Ta2AlB (P63/mmc)

This crystal was derived from Ta2GaB (P63/mmc) by replacing Ga by Al.

Structure relaxed by r2SCAN in our DFT code. Relaxed separately: the hybrid HSE06 (our DFT code) and PBEsol (our DFT code).

Computing times, on virtual CPUs of a shared AMD EPYC server
Method | k-points | One run
r2SCAN (our DFT code) | 15×15×3 | 41 s on 1 CPU
PBEsol (our DFT code) | 15×15×3 | 22 s on 1 CPU
SCAN (VASP) | 15×15×3 | not given
HSE06 (our DFT code) | 12×12×3 | 38 s on 6 CPUs
HISS+SOC (our DFT code) | 12×12×3 | 80 s on 16 CPUs
One run is the wall time to compute the 8-atom cell from scratch, at fixed geometry with those k-points, plus any analysis of its bands, orbitals and charges, which differs between methods.

The resistivity is only the part that phonons cause in a perfect, ordered crystal, by the Boltzmann equation with harmonic phonons and no thermal expansion. In tests, half of 74 compounds measured 1.1 to 2 times r2SCAN's value, or 1.2 to 2.1 times PBEsol's, in part from their defects. A quarter measured more, carbides often several times as much, and a few about a third less than was computed. Spin-orbit coupling is left out, and can matter with Ta: in tests with Ta, W, Re, Ir and Pt, leaving it out put the resistivity 4 to 36% low. The mean over directions is the inverse of the mean conductivity, and is near a polycrystal's value. HSE06 tends to make a metal's bands too wide and its moments too large, so a GGA is often nearer to measurement.

The crystal is hexagonal (P63/mmc). Its primitive cell in extended XYZ format, in Å:
8
Lattice="3.1614 0 0 -1.5807 2.7379 0 0 0 13.8821" pbc="T T T"
B 0 0 0
B 0 0 6.941
Al 0 1.825 3.471
Al 1.581 0.913 10.412
Ta 0 1.825 8.205
Ta 1.581 0.913 5.677
Ta 1.581 0.913 1.264
Ta 0 1.825 12.618

Method | Formation energy (eV/atom) | Volume per atom (Å³) | Resistivity from phonons at 300 K (mean over directions), in μΩ cm | Bulk modulus (GPa)
r2SCAN | −0.515 | 15.02 | 12.2 | n/a
HSE06 | −0.582 | 15.01 | n/a | n/a
PBEsol | −0.477 | 14.85 | 12.0 | 181

It has no band gap in r2SCAN, and the states at the Fermi level are mainly Ta d. It has none in HSE06 or HISS+SOC either.

At 0 K, r2SCAN finds no imaginary vibration in a supercell of 400 atoms.